Trigonal V4IBr7 from first principles

This crystal was derived from VI2 (P-3m1) by replacing 87.5% of the I by Br in an ordered pattern.

How was it computed?
The geometry is from r2SCAN+D3(BJ) (our DFT code, 500 eV cutoff) under symmetry constraints. Single-point runs followed with G0W0@r2SCAN (VASP).

Computing times, on virtual CPUs of a shared AMD EPYC server
Method | k-points | One run
r2SCAN+D3(BJ) (our DFT code) | 4×4×4 | 2.1 min on 1 CPU
HSE06+D3(BJ) (VASP) | 2×2×2 | not given
DD-r2SCANH (our DFT code) | 2×2×2 | 62 s on 2 CPUs
G0W0@r2SCAN (VASP) | 2×2×2 | not given
evGW0@r2SCAN (VASP) | 2×2×2 | not given
PBEsol+DMFT (w2dynamics) | 6×6×6 | not given
One run is the wall time to compute the 12-atom cell from scratch, at fixed geometry with those k-points, plus any analysis of its bands, orbitals and charges, which differs between methods. One run of DD-r2SCANH (our DFT code) leaves out the run for its permittivity. DMFT's k-points and times are for primitive cells, which can have fewer atoms, and one run covers its bands and all the iterations of its loop.

The G0W0@r2SCAN gap is rough, as its basis and k-mesh aren't fully converged. Spin-orbit coupling is left out of the properties listed below, though the crystal holds I. The formation energy's elemental references include the Br2 molecule and the I2 molecule. Bulk V4IBr7 was computed with parallel spins. At its relaxed geometry under rVV10, the lower of two antiparallel starts ends about 35 meV per magnetic atom lower, so the moment, gap and stability given are not the ground state's.

Where are the atoms?
data_V4IBr7
_symmetry_space_group_name_H-M 'P3m1'
_symmetry_Int_Tables_number 156
_cell_length_a 7.67
_cell_length_b 7.67
_cell_length_c 6.26
_cell_angle_alpha 90
_cell_angle_beta 90
_cell_angle_gamma 120
loop_
_atom_site_label
_atom_site_fract_x
_atom_site_fract_y
_atom_site_fract_z
V1 0.3288 0.1644 0.0046
V2 0.3333 0.6667 0.9991
Br1 0 0 0.243
Br2 0.002 0.501 0.2321
Br3 0.1657 0.3315 0.7706
I1 0.6667 0.3333 0.7361

What is known of its stability?
At 0 K, r2SCAN+D3(BJ) finds no imaginary vibration at the zone centre. Its r2SCAN+D3(BJ) energy of mixing from VI2 and VBr2 in the P-3m1 structure is +7 meV/atom.

What does the calculation predict?
Property | r2SCAN+D3(BJ) | G0W0@r2SCAN
Band gap (eV) | 2.10 | 3.65
Formation energy (eV/atom) | −1.386 | n/a
Spin moment per atom (μB) | 1.00 | n/a
Volume per atom (Å³) | 26.57 | n/a

In r2SCAN+D3(BJ) the valence edge is mainly V d; the conduction edge is mainly V d. The self-consistent evGW0@r2SCAN in the program VASP gives a band gap of 4.19 eV. Local-orbital LDA in the program SIESTA disagrees on the band gap, giving 0.69 eV. BEEF-vdW in the program VASP disagrees on the volume per atom, giving 29.19 Å³. Dynamical mean-field theory (PBEsol+DMFT in w2dynamics; U = 5.8 eV and J = 0.64 eV on V d; a static U of 3 eV on Br p and 3 eV on I p) describes the paramagnet at 600 K. Such results depend on U and J, and a gap is typically 0.6 eV off. The paramagnet is an insulator, whose states are 88% V d just below the gap and 84% just above. It has a gap of about 2.7 eV and unscreened d moments of up to 3.0 μB.